Trigonal Ge3Si3N8 from first principles

The starting structure is that of Si3N4 (Fd-3m), with half of the Si replaced by Ge in one ordered arrangement.

We optimised the atoms and lattice with plane-wave PBEsol in Quantum ESPRESSO, keeping the symmetry. We then ran PBE+D3(BJ) (VASP) on the result. For comparison we relaxed it with the machine-learned potential SevenNet-0.

The crystal is trigonal, R-3m (No. 166, hexagonal axes), with a = 5.633 Å, c = 13.880 Å. Its sites are N 18h (0.1792, 0.3584, 0.0759), 6c (0, 0, 0.2604); Si 9e (0, 1/2, 0); Ge 3b (0, 0, 1/2), 6c (0, 0, 0.1237). Si has 6 N at 1.89 to 1.92 Å.

At 0 K, PBEsol finds no imaginary vibration at the zone centre.

Formation energy (eV/atom): PBEsol gives −0.687, SevenNet-0 gives −0.495
Bulk modulus (GPa): PBEsol gives 268, SevenNet-0 gives 267
Mean electronic permittivity: PBE+D3(BJ) gives 5.93
Shear modulus (GPa): PBEsol gives 205, SevenNet-0 gives 153

Computing times, on virtual CPUs of a shared server
Method | k-points | One run
PBEsol (Quantum ESPRESSO) | 6×6×6 | 1.8 min on 2 CPUs
PBE+D3(BJ) (VASP) | 6×6×6 | not given
mBJ (VASP) | 6×6×6 | not given
HSE06@PBE (GPAW) | 3×3×3 | not given
SevenNet-0 | n/a | under 1 s on 1 CPU
One run is the wall time to compute the 14-atom cell from scratch, at fixed geometry with those k-points, plus any analysis of its bands, orbitals and charges, which differs between methods.